Relaxed structures: NaLaRu2O6

Biaxial strain was applied to NaLaRu2O6 in the (001) plane. Positive strain is tensile. The atoms and the rest of the lattice relaxed, so that the only stress is the imposed one.

NaLaRu2O6 (I-42m), -1.6% biaxial strain in the (001) plane, spin-polarized, relaxed in PBE (Quantum ESPRESSO):
{"group": "I-42m", "cell": {"a": 5.385, "c": 8.076}, "sites": [["La", "2a", 0, 0, 0], ["Na", "2b", 0, 0, 0.5], ["O", "4c", 0, 0.5, 0], ["O", "8i", 0.1857, 0.1857, 0.7494], ["Ru", "4d", 0, 0.5, 0.25]]}

NaLaRu2O6 (I-42m), -0.8% biaxial strain in the (001) plane, spin-polarized, relaxed in PBE (Quantum ESPRESSO):
{"group": "I-42m", "cell": {"a": 5.429, "c": 8.026}, "sites": [["La", "2a", 0, 0, 0], ["Na", "2b", 0, 0, 0.5], ["O", "4c", 0, 0.5, 0], ["O", "8i", 0.1881, 0.1881, 0.7502], ["Ru", "4d", 0, 0.5, 0.25]]}

NaLaRu2O6 (I-42m), +0.8% biaxial strain in the (001) plane, spin-polarized, relaxed in PBE (Quantum ESPRESSO):
{"group": "I-42m", "cell": {"a": 5.516, "c": 7.934}, "sites": [["La", "2a", 0, 0, 0], ["Na", "2b", 0, 0, 0.5], ["O", "4c", 0, 0.5, 0], ["O", "8i", 0.1922, 0.1922, 0.752], ["Ru", "4d", 0, 0.5, 0.25]]}

NaLaRu2O6 (I-42m), +1.6% biaxial strain in the (001) plane, spin-polarized, relaxed in PBE (Quantum ESPRESSO):
{"group": "I-42m", "cell": {"a": 5.56, "c": 7.89}, "sites": [["La", "2a", 0, 0, 0], ["Na", "2b", 0, 0, 0.5], ["O", "4c", 0, 0.5, 0], ["O", "8i", 0.1939, 0.1939, 0.7528], ["Ru", "4d", 0, 0.5, 0.25]]}

NaLaRu2O6 (I-42m), +1.6% biaxial strain in the (001) plane, other dimensions held, spin-polarized, relaxed in PBE (Quantum ESPRESSO):
{"group": "I-42m", "cell": {"a": 5.56, "c": 7.978}, "sites": [["La", "2a", 0, 0, 0], ["Na", "2b", 0, 0, 0.5], ["O", "4c", 0, 0.5, 0], ["O", "8i", 0.1934, 0.1934, 0.7538], ["Ru", "4d", 0, 0.5, 0.25]]}
